Relaxed structures: SiC

Shear strain was applied to SiC between [010] and [100]. The strain is the decrease of the right angle between them, in hundredths of a radian. Only the atoms relaxed in the strained cells.

SiC (Cmmm), relaxed in vdW-DF3-opt1 (Quantum ESPRESSO):
{"group": "Cmmm", "cell": {"a": 3.807, "b": 9.68, "c": 3.153}, "sites": [["C", "4i", 0, 0.071, 0], ["Si", "4j", 0, 0.1768, 0.5]]}

SiC (Cmmm), relaxed in PBEsol+D3 (SIESTA):
{"group": "Cmmm", "cell": {"a": 3.79, "b": 9.712, "c": 3.16}, "sites": [["C", "4i", 0, 0.0719, 0], ["Si", "4j", 0, 0.177, 0.5]]}

SiC (Cmmm), +2.25% shear strain between [010] and [100], relaxed in r2SCAN+D3(BJ) (VASP):
{"group": "P2/m", "cell": {"a": 3.791, "b": 3.141, "c": 5.133, "beta": 110.37}, "sites": [["C", "2m", 0.0752, 0, 0.1422], ["Si", "2n", 0.1808, 0.5, 0.3534]]}

SiC (Cmmm), +2.25% shear strain between [010] and [100], relaxed in rev-vdW-DF2 (Quantum ESPRESSO):
{"group": "P2/m", "cell": {"a": 3.814, "b": 3.162, "c": 5.173, "beta": 110.34}, "sites": [["C", "2m", 0.0751, 0, 0.1418], ["Si", "2n", 0.1808, 0.5, 0.3534]]}

SiC (Cmmm), +2.25% shear strain between [010] and [100], relaxed in LDA (GPAW):
{"group": "P2/m", "cell": {"a": 3.778, "b": 3.127, "c": 5.124, "beta": 110.34}, "sites": [["C", "2m", 0.0749, 0, 0.1417], ["Si", "2n", 0.1808, 0.5, 0.3535]]}

SiC (Cmmm), +2.25% shear strain between [010] and [100], relaxed in vdW-DF3-opt1 (Quantum ESPRESSO):
{"group": "P2/m", "cell": {"a": 3.807, "b": 3.153, "c": 5.161, "beta": 110.35}, "sites": [["C", "2m", 0.0751, 0, 0.1419], ["Si", "2n", 0.1808, 0.5, 0.3535]]}

SiC (Cmmm), +2.25% shear strain between [010] and [100], relaxed in HSE06+D3(BJ) (VASP):
{"group": "P2/m", "cell": {"a": 3.762, "b": 3.129, "c": 5.11, "beta": 110.3}, "sites": [["C", "2m", 0.0748, 0, 0.1416], ["Si", "2n", 0.1809, 0.5, 0.3537]]}

SiC (Cmmm), +2.25% shear strain between [010] and [100], relaxed in PBEsol+D3 (SIESTA):
{"group": "P2/m", "cell": {"a": 3.79, "b": 3.16, "c": 5.173, "beta": 110.19}, "sites": [["C", "2m", 0.0762, 0, 0.1437], ["Si", "2n", 0.1811, 0.5, 0.3539]]}

SiC (Cmmm), +4.5% shear strain between [010] and [100], relaxed in r2SCAN+D3(BJ) (VASP):
{"group": "P2/m", "cell": {"a": 3.791, "b": 3.141, "c": 5.094, "beta": 109.25}, "sites": [["C", "2m", 0.0789, 0, 0.1419], ["Si", "2n", 0.1846, 0.5, 0.3532]]}

SiC (Cmmm), +4.5% shear strain between [010] and [100], relaxed in rev-vdW-DF2 (Quantum ESPRESSO):
{"group": "P2/m", "cell": {"a": 3.814, "b": 3.162, "c": 5.133, "beta": 109.21}, "sites": [["C", "2m", 0.0788, 0, 0.1415], ["Si", "2n", 0.1847, 0.5, 0.3531]]}

SiC (Cmmm), +4.5% shear strain between [010] and [100], relaxed in LDA (GPAW):
{"group": "P2/m", "cell": {"a": 3.778, "b": 3.127, "c": 5.085, "beta": 109.21}, "sites": [["C", "2m", 0.0784, 0, 0.1415], ["Si", "2n", 0.1847, 0.5, 0.3533]]}

SiC (Cmmm), +4.5% shear strain between [010] and [100], relaxed in vdW-DF3-opt1 (Quantum ESPRESSO):
{"group": "P2/m", "cell": {"a": 3.808, "b": 3.153, "c": 5.122, "beta": 109.22}, "sites": [["C", "2m", 0.0787, 0, 0.1416], ["Si", "2n", 0.1847, 0.5, 0.3533]]}

SiC (Cmmm), +4.5% shear strain between [010] and [100], relaxed in HSE06+D3(BJ) (VASP):
{"group": "P2/m", "cell": {"a": 3.763, "b": 3.129, "c": 5.071, "beta": 109.18}, "sites": [["C", "2m", 0.0783, 0, 0.1412], ["Si", "2n", 0.1848, 0.5, 0.3536]]}

SiC (Cmmm), +4.5% shear strain between [010] and [100], relaxed in PBEsol+D3 (SIESTA):
{"group": "P2/m", "cell": {"a": 3.791, "b": 3.16, "c": 5.134, "beta": 109.06}, "sites": [["C", "2m", 0.08, 0, 0.1434], ["Si", "2n", 0.185, 0.5, 0.3536]]}

SiC (Cmmm), +6.75% shear strain between [010] and [100], relaxed in r2SCAN+D3(BJ) (VASP):
{"group": "P2/m", "cell": {"a": 3.793, "b": 3.141, "c": 5.055, "beta": 108.11}, "sites": [["C", "2m", 0.0825, 0, 0.1414], ["Si", "2n", 0.1884, 0.5, 0.3528]]}

SiC (Cmmm), +6.75% shear strain between [010] and [100], relaxed in rev-vdW-DF2 (Quantum ESPRESSO):
{"group": "P2/m", "cell": {"a": 3.816, "b": 3.162, "c": 5.094, "beta": 108.08}, "sites": [["C", "2m", 0.0824, 0, 0.141], ["Si", "2n", 0.1885, 0.5, 0.3528]]}

SiC (Cmmm), +6.75% shear strain between [010] and [100], relaxed in LDA (GPAW):
{"group": "P2/m", "cell": {"a": 3.779, "b": 3.127, "c": 5.046, "beta": 108.08}, "sites": [["C", "2m", 0.0819, 0, 0.141], ["Si", "2n", 0.1885, 0.5, 0.3529]]}

SiC (Cmmm), +6.75% shear strain between [010] and [100], relaxed in vdW-DF3-opt1 (Quantum ESPRESSO):
{"group": "P2/m", "cell": {"a": 3.809, "b": 3.153, "c": 5.083, "beta": 108.09}, "sites": [["C", "2m", 0.0823, 0, 0.1411], ["Si", "2n", 0.1885, 0.5, 0.3529]]}

SiC (Cmmm), +6.75% shear strain between [010] and [100], relaxed in HSE06+D3(BJ) (VASP):
{"group": "P2/m", "cell": {"a": 3.764, "b": 3.129, "c": 5.033, "beta": 108.04}, "sites": [["C", "2m", 0.0817, 0, 0.1407], ["Si", "2n", 0.1885, 0.5, 0.3534]]}

SiC (Cmmm), +6.75% shear strain between [010] and [100], relaxed in PBEsol+D3 (SIESTA):
{"group": "P2/m", "cell": {"a": 3.792, "b": 3.16, "c": 5.095, "beta": 107.93}, "sites": [["C", "2m", 0.0838, 0, 0.1428], ["Si", "2n", 0.1889, 0.5, 0.3532]]}
